Crystal record: Tm2Er7V10Ge10 (Immm)

The starting structure is that of Er9Fe10Ge10 (Immm), with the Er on one of its sites replaced by Tm, and Fe replaced by V.

Method
VASP relaxed the atoms and the lattice in PBE, with PBE PAW potentials (V_pv, Ge_d, Er_3, Tm_3), a 520 eV cutoff, Gaussian smearing of 0.1 eV and 5×5×5 k-points along the computed cell's own vectors. The spins are collinear and spin–orbit coupling is left out, so no moment has an orbital part. An atom's moment is the part within a sphere round it, so the atoms' moments needn't add up to the cell's.

Computing times, on virtual CPUs of a shared Intel Xeon server
Method | k-points | Work | Runs | Total CPU time
PBE (VASP) | 5×5×5 | 1 cell of 29 atoms, relaxed | 6 | 33 h
A total includes any relaxation, mostly from another method's geometry, and further runs for band edges, spin states, other properties or references, whose cells and meshes can differ.

A machine-learned potential finds that the relaxed structure, once disturbed, distorts and gains about 11 meV per atom or more. The 4f electrons of Er are frozen in the core, as in Er³⁺, so no computed moment includes theirs. By Hund's rules the free ion has 9 μB, from spin and orbit together, and a crystal's field can lower that. The 4f electrons of Tm are frozen in the core, as in Tm³⁺, so no computed moment includes theirs. By Hund's rules the free ion has 7 μB, from spin and orbit together, and a crystal's field can lower that. The PBE formation energy is against the pure elements, each relaxed by the same method, and has no fitted corrections. In a test on known compounds, such values lay typically 0.05 eV per atom from measured enthalpies, and over 0.18 in one case of ten. It doesn't show whether the crystal is stable against other compounds.

Structure
The crystal is orthorhombic, Immm (No. 71), with a = 5.659 Å, b = 13.538 Å, c = 14.134 Å. These and the sites are of the conventional cell, and the computed one has 29 atoms.

Element | Site | Position | Spin moment in PBE, without the 4f electrons of Er and Tm (μB)
V | 16o | 0.2383, 0.1410, 0.3500 | 0.00
V | 4i | 0, 0, 0.4043 | 0.00
Ge | 4e | 0.2517, 0, 0 | 0.00
Ge | 8l | 0, 0.2091, 0.2029 | 0.00
Ge | 4j | 0, 1/2, 0.2133 | 0.00
Ge | 4h | 0, 0.1840, 1/2 | 0.00
Er | 8l | 0, 0.3564, 0.3640 | 0.00
Er | 4i | 0, 0, 0.1884 | 0.00
Er | 2d | 0, 1/2, 0 | 0.00
Tm | 4g | 0, 0.2071, 0 | 0.00

Results
Property | Method and value
Net spin moment of the 29-atom cell, without the 4f electrons of Er and Tm | PBE gives 0.00 μB
Formation energy | PBE gives −0.479 eV/atom
Volume | PBE gives 18.67 Å³ per atom

In PBE the state given has no atom with a moment of 0.1 μB or more, and no gap or one of under 0.1 eV. Its spins started with sizes of 2.5 μB on V. The crystal was first relaxed from a start with parallel spins, and two other patterns of signs were then tried at that geometry. Both ended with much the same moments as the first. An order that wasn't tried may lie lower. The relaxation kept the symmetry of the atoms and their starting spins. Any distortions of under 0.02 Å were then averaged out.